Computed properties of MgMoN2 (P63mc)

This crystal was built from ZnMoN2 (P63mc) by replacing Zn by Mg.

Method
VASP relaxed the cell in r2SCAN, with PBE PAW potentials (N, Mg, Mo_sv), a 520 eV cutoff, Gaussian smearing of 0.1 eV. That geometry also served for the hybrid HSE06 (VASP). A copy was also relaxed with PBEsol (VASP).

Computing times, on virtual CPUs of a shared AMD EPYC server
Method | k-points | One run
r2SCAN (VASP) | 14×14×3 | not given
PBEsol (VASP) | 14×14×3 | not given
SCAN (VASP) | 14×14×3 | not given
HSE06 (VASP) | 14×14×4 | not given
RPA@r2SCAN (VASP) | n/a | not given
PBEsol+DMFT (w2dynamics) | 20×20×4 | 14 min on 8 CPUs
One run is the wall time to compute the 8-atom cell from scratch, at fixed geometry with those k-points, plus any analysis of its bands, orbitals and charges, which differs between methods. HSE06 (VASP) takes its exact exchange from every second k-point along each axis. The RPA's time for a cell covers about twenty starts of its program, on the primitive cell and several k-meshes, which count as one run. DMFT's k-points and times are for primitive cells, which can have fewer atoms, and one run covers its bands and all the iterations of its loop.

A machine-learned potential finds that this structure, once disturbed, distorts and gains at least 242 meV per atom. Optical values are for the mean permittivity over polarisations, from direct transitions, broadened by 0.1 eV or more, and lack excitons, local fields and phonons. They have a k-mesh of their own (26×26×6), which can leave them a few per cent off. For HSE06 they come from the transitions of r2SCAN, all moved by the difference between the direct gaps, which can jump by a few tenths of an eV where that gap changes its k-point or its bands. The onset of absorption is not the band gap. In tests on known crystals, it was typically 23% too low in PBEsol and 8% too low in r2SCAN, but 9% too high with the hybrid HSE06. In tests on transparent crystals, the index at 589 nm was typically 11% too high in PBEsol and 6% too high in r2SCAN, and 3 or 4% off with the hybrid HSE06.

Structure
The crystal is hexagonal (P63mc). Its primitive cell in extended XYZ format, in Å:
8
Lattice="2.94 0 0 -1.47 2.5461 0 0 0 11.5529" pbc="T T T"
N 0 1.697 7.066
N 1.47 0.849 1.29
N 0 1.697 9.632
N 1.47 0.849 3.856
Mg 0 1.697 0.032
Mg 1.47 0.849 5.808
Mo 0 1.697 2.648
Mo 1.47 0.849 8.425

Mg has 4 N at 1.95 to 2.11 Å; Mo has 6 N at 2.08 to 2.17 Å.

Stability
At 0 K, the machine-learned potential PET-OMAD-S finds it unstable, with imaginary vibration at the zone centre (down to 82i cm⁻¹). The RPA's numerical error is about 5 meV per atom in a crystal with a clear gap and 15 in one without, or at times three times that, so it doesn't resolve smaller differences. In RPA@r2SCAN (VASP), at the r2SCAN geometry, this crystal's formation energy from the elements is −0.600 eV/atom.

Properties
Property | r2SCAN | HSE06 | PBEsol
Band gap (eV) | 0.49 | 0.97 | 0.10
Formation energy (eV/atom) | −0.766 | n/a | −0.747
Volume per atom (Å³) | 10.81 | n/a | 10.71
Onset of strong absorption (10 per μm), in eV | 1.75 | 2.25 | 1.43
Reflectance at 589 nm (%) | 38.8 | 36.4 | 38.3
Refractive index at 589 nm | 4.12 | 4.04 | 4.06

In r2SCAN the gap is indirect; the valence edge is mainly Mo d and N p. Dynamical mean-field theory (PBEsol+DMFT in w2dynamics; U = 3.7 eV and J = 0.53 eV on Mo d; a static U of 6 eV on N p) describes the paramagnet at 600 K. Such results depend on U and J, and a gap is typically 0.6 eV off. The paramagnet is an insulator, whose gap is set by a wide band with few states. It has a gap of about 0.8 eV and no large unscreened d moment.

Experiment
A sample of this composition has been made, with a cell that fits P63/mmc (Wang et al., 2012).